Relaxed structures: Mo6PtAl

In Mo6PtAl, every Mo atom was replaced by Nb, Ta or W. Each began in the structure of Mo6PtAl, and the atoms and the lattice relaxed within its symmetry.

Nb6PtAl (Pm-3), relaxed in PBEsol (VASP):
{"group": "Pm-3", "cell": {"a": 5.132}, "sites": [["Al", "1a", 0, 0, 0], ["Nb", "6f", 0, 0.5, 0.2525], ["Pt", "1b", 0.5, 0.5, 0.5]]}

Ta6PtAl (Pm-3), relaxed in PBEsol (VASP):
{"group": "Pm-3", "cell": {"a": 5.142}, "sites": [["Al", "1a", 0, 0, 0], ["Pt", "1b", 0.5, 0.5, 0.5], ["Ta", "6f", 0, 0.5, 0.2511]]}

W6PtAl (Pm-3), relaxed in PBEsol (VASP):
{"group": "Pm-3", "cell": {"a": 4.975}, "sites": [["Al", "1a", 0, 0, 0], ["Pt", "1b", 0.5, 0.5, 0.5], ["W", "6f", 0, 0.5, 0.2469]]}

W6PtAl (Pm-3), relaxed in r2SCAN (VASP):
{"group": "Pm-3", "cell": {"a": 4.97}, "sites": [["Al", "1a", 0, 0, 0], ["Pt", "1b", 0.5, 0.5, 0.5], ["W", "6f", 0, 0.5, 0.2459]]}

Ta6PtAl (Pm-3), held on the lattice of Mo6PtAl, relaxed in PBEsol (VASP):
{"group": "Pm-3", "cell": {"a": 4.943}, "sites": [["Al", "1a", 0, 0, 0], ["Pt", "1b", 0.5, 0.5, 0.5], ["Ta", "6f", 0, 0.5, 0.2504]]}
